Computed properties of Ga3Al2NAs4 (R3m)

This crystal was modelled from Ga3Al2PAs4 (R3m; itself made from GaAs by substitution) by replacing P by N.

Method
The geometry is from PBE (VASP, 520 eV cutoff) under symmetry constraints. Values from the machine-learned potential MACE-MPA-0 follow a separate relaxation.

Computing times, on virtual CPUs of a shared server
Method | k-points | One run
PBE (VASP) | 9×9×9 | 2.8 min on 8 CPUs
MACE-MPA-0 | n/a | under 1 s on 1 CPU
One run is the wall time to compute the 10-atom cell from scratch, at fixed geometry with those k-points, plus any analysis of its bands, orbitals and charges, which differs between methods.

A machine-learned potential finds that this structure, once disturbed, distorts and gains at least 52 meV per atom. The density of states is a broadened average over interpolated bands, and can be 20% or more from the value at the Fermi level itself.

Structure
The crystal is trigonal (R3m). Its primitive cell in JSON:
{"lattice_angstrom": [[0.0, -3.3962, -1.9608], [0.0, 3.3962, -1.9608], [15.9845, 1.1321, 1.9608]], "species": ["Al", "Al", "N", "Ga", "Ga", "Ga", "As", "As", "As", "As"], "fractional": [[0.4, 0.2, 0.6], [0.5927, 0.7963, 0.389], [0.7019, 0.3509, 0.0528], [0.0141, 0.0071, 0.0212], [0.207, 0.6035, 0.8105], [0.7836, 0.3918, 0.1754], [0.9105, 0.9552, 0.8657], [0.1036, 0.5518, 0.6555], [0.2969, 0.1484, 0.4453], [0.4898, 0.7449, 0.2347]]}

Properties
Formation energy (eV/atom): PBE gives −0.232, MACE-MPA-0 gives −0.260
Volume per atom (Å³): PBE gives 21.29, MACE-MPA-0 gives 21.30
Bulk modulus (GPa): MACE-MPA-0 gives 73
Density of states at E_F (states/eV per atom): PBE gives 0.07

It has no band gap in PBE.

Stability
At 0 K, MACE-MPA-0 finds it unstable, with imaginary vibration in a supercell of 40 atoms (down to 82i cm⁻¹).